Relaxed structures: W3MoGeSi7

In W3MoGeSi7, every Mo atom was replaced by V, Nb or Ta. Each began in the structure of W3MoGeSi7, and the atoms and the lattice relaxed within its symmetry.

W3VGeSi7 (Cm), relaxed in PBEsol (VASP):
{"group": "Cm", "cell": {"a": 8.471, "b": 3.2, "c": 12.396, "beta": 107.19}, "sites": [["Ge", "2a", 0.2466, 0, 0.5788], ["Si", "2a", 0.0003, 0, 0.3383], ["Si", "2a", 0.0006, 0.5, 0.1683], ["Si", "2a", 0.0023, 0, 0.6642], ["Si", "2a", 0.2496, 0.5, 0.0841], ["Si", "2a", 0.2504, 0, 0.9169], ["Si", "2a", 0.2525, 0.5, 0.4152], ["Si", "2a", 0.4994, 0, 0.833], ["V", "2a", 0.498, 0, 0.4981], ["W", "2a", 0.0001, 0, 0.0009], ["W", "2a", 0.2492, 0, 0.2493], ["W", "2a", 0.251, 0.5, 0.7529]]}

W3NbGeSi7 (Cm), relaxed in PBEsol (VASP):
{"group": "Cm", "cell": {"a": 8.569, "b": 3.224, "c": 12.56, "beta": 107.15}, "sites": [["Ge", "2a", 0.2478, 0.5, 0.4145], ["Nb", "2a", 0.0019, 0.5, 0.502], ["Si", "2a", 0.0003, 0.5, 0.8348], ["Si", "2a", 0.0034, 0, 0.6697], ["Si", "2a", 0.2486, 0.5, 0.0817], ["Si", "2a", 0.2514, 0, 0.9173], ["Si", "2a", 0.2536, 0, 0.591], ["Si", "2a", 0.4938, 0.5, 0.3283], ["Si", "2a", 0.4997, 0, 0.164], ["W", "2a", 0.2472, 0, 0.2429], ["W", "2a", 0.2526, 0.5, 0.7548], ["W", "2a", 0.4998, 0.5, 0.9991]]}

W3TaGeSi7 (Cm), relaxed in r2SCAN (VASP):
{"group": "Cm", "cell": {"a": 8.56, "b": 3.234, "c": 12.576, "beta": 106.88}, "sites": [["Ge", "2a", 0.2475, 0.5, 0.414], ["Si", "2a", 0.0004, 0.5, 0.8353], ["Si", "2a", 0.0041, 0, 0.6705], ["Si", "2a", 0.2483, 0.5, 0.0816], ["Si", "2a", 0.2517, 0, 0.9173], ["Si", "2a", 0.254, 0, 0.5915], ["Si", "2a", 0.493, 0.5, 0.3274], ["Si", "2a", 0.4996, 0, 0.1634], ["Ta", "2a", 0.002, 0.5, 0.5022], ["W", "2a", 0.2471, 0, 0.2429], ["W", "2a", 0.2526, 0.5, 0.7546], ["W", "2a", 0.4997, 0.5, 0.999]]}

W3TaGeSi7 (Cm), relaxed in PBEsol (VASP):
{"group": "Cm", "cell": {"a": 8.567, "b": 3.223, "c": 12.557, "beta": 107.09}, "sites": [["Ge", "2a", 0.2525, 0, 0.5857], ["Si", "2a", 0.0006, 0.5, 0.8363], ["Si", "2a", 0.0066, 0, 0.6722], ["Si", "2a", 0.2461, 0.5, 0.4091], ["Si", "2a", 0.2485, 0.5, 0.0827], ["Si", "2a", 0.2515, 0, 0.9184], ["Si", "2a", 0.4961, 0.5, 0.3297], ["Si", "2a", 0.4995, 0, 0.1649], ["Ta", "2a", 0.498, 0, 0.4979], ["W", "2a", 0.0002, 0, 0.0009], ["W", "2a", 0.2474, 0, 0.2455], ["W", "2a", 0.2529, 0.5, 0.7569]]}
